Relaxed structures: TiMoN2

One point defect at a time was put into TiMoN2: Mo vacancy; Ti vacancy. The perfect cell has 36 atoms. Its lattice was held, and the atoms relaxed.

TiMoN2 (P-3m1), relaxed in LDA (VASP):
{"group": "P-3m1", "cell": {"a": 2.817, "c": 5.5}, "sites": [["Mo", "1b", 0, 0, 0.5], ["N", "2d", "1/3", "2/3", 0.758], ["Ti", "1a", 0, 0, 0]]}

A neutral Mo vacancy in TiMoN2 (P-3m1), 36-atom cell, relaxed in LDA (VASP):
{"group": "R-3m", "cell": {"a": 8.45, "c": 16.501}, "sites": [["Mo", "6c", 0, 0, 0.1689], ["Mo", "18g", 0, 0.3375, 0.5], ["N", "18h", 0.0986, 0.5493, 0.0809], ["N", "18h", 0.1096, 0.2192, 0.7448], ["N", "18h", 0.1103, 0.2206, 0.0814], ["Ti", "3a", 0, 0, 0], ["Ti", "6c", 0, 0, 0.3471], ["Ti", "18f", 0, 0.3356, 0]]}

A neutral Ti vacancy in TiMoN2 (P-3m1), 36-atom cell, relaxed in LDA (VASP):
{"group": "R-3m", "cell": {"a": 8.45, "c": 16.501}, "sites": [["Mo", "3b", 0, 0, 0.5], ["Mo", "6c", 0, 0, 0.1589], ["Mo", "18g", 0, 0.3302, 0.5], ["N", "18h", 0.1027, 0.5514, 0.7492], ["N", "18h", 0.1108, 0.5554, 0.0794], ["N", "18h", 0.111, 0.5555, 0.4148], ["Ti", "6c", 0, 0, 0.3305], ["Ti", "18f", 0, 0.3283, 0]]}
